Relaxed structures: Zr

In pure Zr, a fraction x of the Zr atoms was replaced by Al. Every composition used one cell of 4 atoms, and the atoms and the lattice relaxed.

Zr (Fm-3m), relaxed in PBEsol (VASP):
{"group": "Fm-3m", "cell": {"a": 4.466}, "sites": [["Zr", "4a", 0, 0, 0]]}

Zr3Al (Pm-3m), relaxed in PBEsol (VASP):
{"group": "Pm-3m", "cell": {"a": 4.331}, "sites": [["Al", "1a", 0, 0, 0], ["Zr", "3c", 0, 0.5, 0.5]]}

ZrAl (P4/mmm), relaxed in PBEsol (VASP):
{"group": "P4/mmm", "cell": {"a": 3.015, "c": 4.136}, "sites": [["Al", "1a", 0, 0, 0], ["Zr", "1d", 0.5, 0.5, 0.5]]}
